NaSr2InBr6 (R3)

The starting structure is a calculated one from the Alexandria database (agm004955900).

Structure relaxed by r2SCAN in our DFT code. Also run on that structure: the hybrid HSE06 (our DFT code). Relaxed separately: PBEsol (our DFT code).

Computing times, on virtual CPUs of a shared AMD EPYC server
Method | k-points | One run
r2SCAN (our DFT code) | 4×4×4 | 68 s on 1 CPU
PBEsol (our DFT code) | 4×4×4 | 28 s on 1 CPU
r2SCAN+D3(BJ)-ATM (our DFT code) | 4×4×4 | 30 s on 1 CPU
HSE06 (our DFT code) | 2×2×2 | 40 s on 1 CPU
HISS (our DFT code) | 2×2×2 | 50 s on 1 CPU
One run is the wall time to compute the 10-atom cell from scratch, at fixed geometry with those k-points, plus any analysis of its bands, orbitals and charges, which differs between methods.

The formation energy's elemental references include the Br2 molecule.

data_NaSr2InBr6
_symmetry_space_group_name_H-M 'R3'
_symmetry_Int_Tables_number 146
_cell_length_a 7.835
_cell_length_b 7.835
_cell_length_c 20.681
_cell_angle_alpha 90
_cell_angle_beta 90
_cell_angle_gamma 120
loop_
_atom_site_label
_atom_site_fract_x
_atom_site_fract_y
_atom_site_fract_z
Na1 0 0 0.0006
Br1 0.0198 0.3527 0.2692
Br2 0.3069 0.2695 0.0999
Sr1 0 0 0.2002
Sr2 0 0 0.6924
In1 0 0 0.4885

Na has 6 Br at 3.01 to 3.06 Å; Sr has 6 Br at 3.02 to 3.08 Å; In has 6 Br at 3.22 to 3.41 Å.

Band gap (eV): r2SCAN gives 3.73, HSE06 gives 4.20, PBEsol gives 3.28
Formation energy (eV/atom): r2SCAN gives −2.037, PBEsol gives −1.814
Volume per atom (Å³): r2SCAN gives 36.65, PBEsol gives 35.44
Mean static permittivity: r2SCAN gives 8.6, PBEsol gives 8.4
Bulk modulus (GPa): PBEsol gives 20
Harmonic-mean electron mass (m_e): r2SCAN gives 0.931, PBEsol gives 0.876

In r2SCAN the valence edge is mainly Br p and In s. Local-orbital PBEsol in the program CP2K has no result, as its relaxation didn't settle in 14 steps.

At 0 K, r2SCAN finds no imaginary vibration at the zone centre.